Computed properties of Ca3Cu7MgZn (R-3m)

This crystal was built from Ca3Cu7Zn2 (R-3m) by replacing 50% of the Zn by Mg in an ordered pattern, then rearranging the Mg and Zn atoms into a pattern of space group R-3m.

The geometry is from r2SCAN (our DFT code, 500 eV cutoff) under symmetry constraints. Values from PBEsol (our DFT code) and the machine-learned potential PET-OMat-S follow a separate relaxation.

Computing times, on virtual CPUs of a shared AMD EPYC server
Method | k-points | One run
r2SCAN (our DFT code) | 7×7×7 | 4.3 min on 2 CPUs
r2SCAN (VASP) | 7×7×7 | not given
PBEsol (our DFT code) | 7×7×7 | 2.2 min on 2 CPUs
r2SCAN (our DFT code, second run) | 7×7×7 | 90 s on 4 CPUs
PET-OMat-S | n/a | under 1 s on 1 CPU
One run is the wall time to compute the 24-atom cell from scratch, at fixed geometry with those k-points, plus any analysis of its bands, orbitals and charges, which differs between methods.

The density of states is a broadened average over interpolated bands, and can be 20% or more from the value at the Fermi level itself. The k-mesh alone can make changes of about 3% in the density of states, so its trend here is hardly resolved.

data_Ca3Cu7MgZn
_symmetry_space_group_name_H-M 'R-3m'
_symmetry_Int_Tables_number 166
_cell_length_a 5.268
_cell_length_b 5.268
_cell_length_c 50.436
_cell_angle_alpha 90
_cell_angle_beta 90
_cell_angle_gamma 120
loop_
_atom_site_label
_atom_site_fract_x
_atom_site_fract_y
_atom_site_fract_z
Ca1 0 0 0.2487
Ca2 0 0 0.1789
Ca3 0 0 0.3198
Cu1 0 0 0.5
Cu2 0 0 0
Cu3 0.1718 0.3435 0.1251
Cu4 0.1674 0.3349 0.0412
Mg1 0 0 0.0837
Zn1 0 0 0.4154

Property | Method and value
Formation energy (eV/atom) | r2SCAN gives −0.106, PBEsol gives −0.109, PET-OMat-S gives −0.140
Volume per atom (Å³) | r2SCAN gives 16.84, PBEsol gives 16.46, PET-OMat-S gives 17.32
Bulk modulus (GPa) | PBEsol gives 75, PET-OMat-S gives 63
Density of states within 0.4 eV of E_F (states/eV per atom) | r2SCAN gives 0.46, PBEsol gives 0.48
Shear modulus (GPa) | PBEsol gives 26, PET-OMat-S gives 24
Debye temperature from elasticity (K) | PBEsol gives 288, PET-OMat-S gives 279

It has no band gap in r2SCAN.

At 0 K, PBEsol finds no imaginary vibration at the zone centre.